FeV2TeSe5 (Cm)

This crystal was built from FeNb2S6 (C2/m) by replacing 16.7% of the S by Te in an ordered pattern, then replacing Nb by V, then replacing S by Se.

Our DFT code relaxed the cell in rVV10, with our DFT code's soft PAW datasets, plane waves to 420 eV, Gaussian smearing of 0.1 eV. That geometry also served for LDA (VASP).

Computing times, on virtual CPUs of a shared AMD EPYC server
Method | k-points | One run
rVV10 (our DFT code) | 10×10×10 | 2.3 min on 8 CPUs
LDA (VASP) | 10×10×10 | not given
r2SCAN+rVV10 (VASP) | 10×10×10 | not given
One run is the wall time to compute the 9-atom cell from scratch, at fixed geometry with those k-points, plus any analysis of its bands, orbitals and charges, which differs between methods.

A machine-learned potential finds that this structure, once disturbed, distorts and gains at least 25 meV per atom. The density of states is a broadened average over interpolated bands, and can be 20% or more from the value at the Fermi level itself. Bulk FeV2TeSe5 was computed with parallel spins. At its relaxed geometry under rVV10, the lower of two antiparallel starts ends within 15 meV per magnetic atom, so the true order is left open. The geometry comes from the rVV10 functional, which tends to make lattice constants too large, by up to about 3%.

Property | rVV10 | LDA
Formation energy (eV/atom) | −0.369 | n/a
Spin moment per atom (μB) | 0.23 | 0.21
Volume per atom (Å³) | 21.62 | n/a
Density of states at E_F (states/eV per atom) | 0.46 | 0.68

It has no band gap in rVV10, and the states at the Fermi level are mainly Fe d and V d. The hybrid HISS in our DFT code has no result, as its electronic state failed the program's own checks. The hybrid HSE06 in our DFT code has no result, as its electronic state failed the program's own checks.

The crystal is monoclinic, Cm (No. 8), with a = 12.937 Å, b = 3.299 Å, c = 10.222 Å, β = 116.9°. Its sites are Te 2a (0.0055, 0, 0.7556); Se 2a (0.0024, 0, 0.2421), 2a (0.7988, 0, 0.8810), 2a (0.2100, 0, 0.1242), 2a (0.6661, 0, 0.5458), 2a (0.3237, 0, 0.4469); Fe 2a (0.0066, 0, 0.0124); V 2a (0.6644, 0, 0.2830), 2a (0.3225, 0, 0.7090).